Relaxed structures: CuAlO2

In CuAlO2, one Al atom in 7 was replaced by Be or Rh. All runs used one cell of 28 atoms, in which the atoms and the lattice relaxed.

Be substituting for Al in CuAlO2 (R-3m), 1 in 7, spin-polarized, relaxed in r2SCAN:
{"group": "R-3", "cell": {"a": 7.476, "c": 16.819}, "sites": [["Al", "18f", 0.0517, 0.8083, 0.6666], ["Be", "3a", 0, 0, 0], ["Cu", "3b", 0, 0, 0.5], ["Cu", "18f", 0.0478, 0.8112, 0.1659], ["O", "6c", 0, 0, 0.3904], ["O", "18f", 0.0469, 0.8111, 0.0572], ["O", "18f", 0.049, 0.8108, 0.2756]]}

Be substituting for Al in CuAlO2 (R-3m), 1 in 7, spin-polarized, relaxed in PBEsol:
{"group": "R-3", "cell": {"a": 7.482, "c": 16.789}, "sites": [["Al", "18f", 0.0518, 0.8083, 0.6667], ["Be", "3a", 0, 0, 0], ["Cu", "3b", 0, 0, 0.5], ["Cu", "18f", 0.0479, 0.8112, 0.1659], ["O", "6c", 0, 0, 0.3906], ["O", "18f", 0.0467, 0.812, 0.0573], ["O", "18f", 0.0492, 0.8109, 0.2753]]}

Be substituting for Al in CuAlO2 (R-3m), 1 in 7, spin-polarized, relaxed in r2SCAN+D3(BJ)-ATM:
{"group": "R-3", "cell": {"a": 7.452, "c": 16.796}, "sites": [["Al", "18f", 0.0517, 0.8083, 0.6666], ["Be", "3a", 0, 0, 0], ["Cu", "3b", 0, 0, 0.5], ["Cu", "18f", 0.0478, 0.8112, 0.1659], ["O", "6c", 0, 0, 0.3904], ["O", "18f", 0.0469, 0.8113, 0.0573], ["O", "18f", 0.0491, 0.8108, 0.2755]]}

Rh substituting for Al in CuAlO2 (R-3m), 1 in 7, relaxed in r2SCAN:
{"group": "R-3", "cell": {"a": 7.61, "c": 16.973}, "sites": [["Al", "18f", 0.0448, 0.235, 0.1667], ["Cu", "3a", 0, 0, 0], ["Cu", "18f", 0.0476, 0.2406, 0.6672], ["O", "6c", 0, 0, 0.1101], ["O", "18f", 0.0457, 0.237, 0.7766], ["O", "18f", 0.0513, 0.2546, 0.5584], ["Rh", "3b", 0, 0, 0.5]]}

Rh substituting for Al in CuAlO2 (R-3m), 1 in 7, relaxed in PBEsol:
{"group": "R-3", "cell": {"a": 7.61, "c": 16.934}, "sites": [["Al", "18f", 0.0451, 0.8097, 0.6666], ["Cu", "3b", 0, 0, 0.5], ["Cu", "18f", 0.0475, 0.8074, 0.1672], ["O", "6c", 0, 0, 0.3903], ["O", "18f", 0.0457, 0.8087, 0.2764], ["O", "18f", 0.051, 0.7977, 0.0586], ["Rh", "3a", 0, 0, 0]]}

Rh substituting for Al in CuAlO2 (R-3m), 1 in 7, relaxed in r2SCAN+D3(BJ)-ATM:
{"group": "R-3", "cell": {"a": 7.587, "c": 16.952}, "sites": [["Al", "18f", 0.0448, 0.235, 0.1667], ["Cu", "3a", 0, 0, 0], ["Cu", "18f", 0.0475, 0.2405, 0.6672], ["O", "6c", 0, 0, 0.11], ["O", "18f", 0.0456, 0.237, 0.7766], ["O", "18f", 0.0513, 0.2547, 0.5585], ["Rh", "3b", 0, 0, 0.5]]}
